Relaxed structures: MgCu2SiSe3Te

In MgCu2SiSe3Te, a fraction x of the Mg atoms was replaced by Ca. Every composition used one cell of 16 atoms with 2 of these sites, and the atoms and the lattice relaxed.

MgCu2SiSe3Te (Cm), relaxed in HSE06 (VASP):
{"group": "Cm", "cell": {"a": 8.25, "b": 8.185, "c": 6.887, "beta": 125.85}, "sites": [["Cu", "4b", 0.0004, 0.2369, 0.9994], ["Mg", "2a", 0.4963, 0, 0.4685], ["Se", "2a", 0.3835, 0.5, 0.7329], ["Se", "4b", 0.3634, 0.2755, 0.2323], ["Si", "2a", 0.4802, 0.5, 0.4813], ["Te", "2a", 0.3541, 0, 0.7497]]}

MgCu2SiSe3Te (Cm), relaxed in PBEsol (GPAW):
{"group": "Cm", "cell": {"a": 8.196, "b": 8.174, "c": 6.787, "beta": 126.09}, "sites": [["Cu", "4b", 0.0002, 0.2382, 0.9994], ["Mg", "2a", 0.496, 0, 0.4645], ["Se", "2a", 0.3869, 0.5, 0.7446], ["Se", "4b", 0.3592, 0.2744, 0.2248], ["Si", "2a", 0.4804, 0.5, 0.4828], ["Te", "2a", 0.3594, 0, 0.7557]]}

CaMgCu4Si2Se6Te2 (Cm), relaxed in PBEsol (GPAW):
{"group": "Cm", "cell": {"a": 10.72, "b": 8.446, "c": 8.218, "beta": 93.38}, "sites": [["Ca", "2a", 0.3046, 0.5, 0.3445], ["Cu", "4b", 0.0062, 0.2488, 0.9827], ["Cu", "4b", 0.4959, 0.2462, 0.4888], ["Mg", "2a", 0.2737, 0, 0.7671], ["Se", "2a", 0.1002, 0.5, 0.5446], ["Se", "2a", 0.1198, 0, 0.0012], ["Se", "4b", 0.3794, 0.28, 0.7328], ["Se", "4b", 0.3891, 0.2139, 0.2253], ["Si", "2a", 0.2483, 0.5, 0.7596], ["Si", "2a", 0.2589, 0, 0.2263], ["Te", "2a", 0.1232, 0, 0.4715], ["Te", "2a", 0.1346, 0.5, 0.0135]]}

CaMgCu4Si2Se6Te2 (Cm), relaxed in r2SCAN (VASP):
{"group": "Cm", "cell": {"a": 10.808, "b": 8.498, "c": 8.293, "beta": 93.08}, "sites": [["Ca", "2a", 0.3027, 0.5, 0.3297], ["Cu", "4b", 0.0062, 0.2463, 0.9863], ["Cu", "4b", 0.4952, 0.2445, 0.4949], ["Mg", "2a", 0.2682, 0, 0.7609], ["Se", "2a", 0.1063, 0.5, 0.5417], ["Se", "2a", 0.1237, 0, 0.0029], ["Se", "4b", 0.3779, 0.279, 0.7375], ["Se", "4b", 0.3901, 0.2098, 0.2304], ["Si", "2a", 0.2499, 0.5, 0.7553], ["Si", "2a", 0.2598, 0, 0.2264], ["Te", "2a", 0.1213, 0, 0.4679], ["Te", "2a", 0.1337, 0.5, 0.0047]]}

CaCu2SiSe3Te (Cm), relaxed in HSE06 (VASP):
{"group": "Cm", "cell": {"a": 8.567, "b": 8.961, "c": 6.508, "beta": 127.83}, "sites": [["Ca", "2a", 0.4925, 0, 0.3887], ["Cu", "4b", 0.492, 0.2554, 0.0035], ["Se", "2a", 0.4192, 0.5, 0.7825], ["Se", "4b", 0.35, 0.2966, 0.2327], ["Si", "2a", 0.4892, 0.5, 0.4972], ["Te", "2a", 0.3567, 0, 0.7549]]}

CaCu2SiSe3Te (Cm), relaxed in PBEsol (GPAW):
{"group": "Cm", "cell": {"a": 8.133, "b": 8.72, "c": 6.379, "beta": 124.49}, "sites": [["Ca", "2a", 0.0235, 0.5, 0.3662], ["Cu", "4b", 0.4722, 0.2507, 0.994], ["Se", "2a", 0.4274, 0.5, 0.8059], ["Se", "4b", 0.3383, 0.2907, 0.2457], ["Si", "2a", 0.4979, 0.5, 0.5041], ["Te", "2a", 0.3718, 0, 0.7402]]}

CaCu2SiSe3Te (Cm), relaxed in r2SCAN (VASP):
{"group": "Cm", "cell": {"a": 8.351, "b": 8.863, "c": 6.449, "beta": 126.07}, "sites": [["Ca", "2a", 0.0075, 0.5, 0.374], ["Cu", "4b", 0.4822, 0.2519, 0.9996], ["Se", "2a", 0.4246, 0.5, 0.7966], ["Se", "4b", 0.3446, 0.2943, 0.2396], ["Si", "2a", 0.4926, 0.5, 0.501], ["Te", "2a", 0.3632, 0, 0.7458]]}
